Relaxed structures: Nb2C

Hydrostatic pressure was applied to Nb2C. The atoms and the lattice relaxed at each pressure.

Nb2C (P-3m1), relaxed in PBE+rVV10L (VASP):
{"group": "P-3m1", "cell": {"a": 3.128, "c": 4.974}, "sites": [["C", "1a", 0, 0, 0], ["Nb", "2d", "1/3", "2/3", 0.2503]]}

Nb2C (P-3m1), at 3 GPa, relaxed in PBEsol (our DFT code):
{"group": "P-3m1", "cell": {"a": 3.097, "c": 4.925}, "sites": [["C", "1a", 0, 0, 0], ["Nb", "2d", "1/3", "2/3", 0.2509]]}

Nb2C (P-3m1), at 3 GPa, relaxed in PBE+rVV10L (VASP):
{"group": "P-3m1", "cell": {"a": 3.115, "c": 4.952}, "sites": [["C", "1a", 0, 0, 0], ["Nb", "2d", "1/3", "2/3", 0.2512]]}

Nb2C (P-3m1), at 3 GPa, relaxed in r2SCAN (our DFT code):
{"group": "P-3m1", "cell": {"a": 3.12, "c": 4.962}, "sites": [["C", "1a", 0, 0, 0], ["Nb", "2d", "1/3", "2/3", 0.2513]]}

Nb2C (P-3m1), at 3 GPa, relaxed in LDA (SIESTA):
{"group": "P-3m1", "cell": {"a": 3.086, "c": 4.896}, "sites": [["C", "1a", 0, 0, 0], ["Nb", "2d", "1/3", "2/3", 0.252]]}

Nb2C (P-3m1), at 6 GPa, relaxed in PBEsol (our DFT code):
{"group": "P-3m1", "cell": {"a": 3.085, "c": 4.905}, "sites": [["C", "1a", 0, 0, 0], ["Nb", "2d", "1/3", "2/3", 0.2517]]}

Nb2C (P-3m1), at 6 GPa, relaxed in PBE+rVV10L (VASP):
{"group": "P-3m1", "cell": {"a": 3.102, "c": 4.932}, "sites": [["C", "1a", 0, 0, 0], ["Nb", "2d", "1/3", "2/3", 0.252]]}

Nb2C (P-3m1), at 6 GPa, relaxed in r2SCAN (our DFT code):
{"group": "P-3m1", "cell": {"a": 3.108, "c": 4.942}, "sites": [["C", "1a", 0, 0, 0], ["Nb", "2d", "1/3", "2/3", 0.2521]]}

Nb2C (P-3m1), at 6 GPa, relaxed in LDA (SIESTA):
{"group": "P-3m1", "cell": {"a": 3.074, "c": 4.878}, "sites": [["C", "1a", 0, 0, 0], ["Nb", "2d", "1/3", "2/3", 0.2528]]}

Nb2C (P-3m1), at 12 GPa, relaxed in PBEsol (our DFT code):
{"group": "P-3m1", "cell": {"a": 3.063, "c": 4.868}, "sites": [["C", "1a", 0, 0, 0], ["Nb", "2d", "1/3", "2/3", 0.2531]]}

Nb2C (P-3m1), at 12 GPa, relaxed in PBE+rVV10L (VASP):
{"group": "P-3m1", "cell": {"a": 3.079, "c": 4.894}, "sites": [["C", "1a", 0, 0, 0], ["Nb", "2d", "1/3", "2/3", 0.2533]]}

Nb2C (P-3m1), at 12 GPa, relaxed in r2SCAN (our DFT code):
{"group": "P-3m1", "cell": {"a": 3.085, "c": 4.906}, "sites": [["C", "1a", 0, 0, 0], ["Nb", "2d", "1/3", "2/3", 0.2534]]}

Nb2C (P-3m1), at 12 GPa, relaxed in LDA (SIESTA):
{"group": "P-3m1", "cell": {"a": 3.053, "c": 4.842}, "sites": [["C", "1a", 0, 0, 0], ["Nb", "2d", "1/3", "2/3", 0.2541]]}
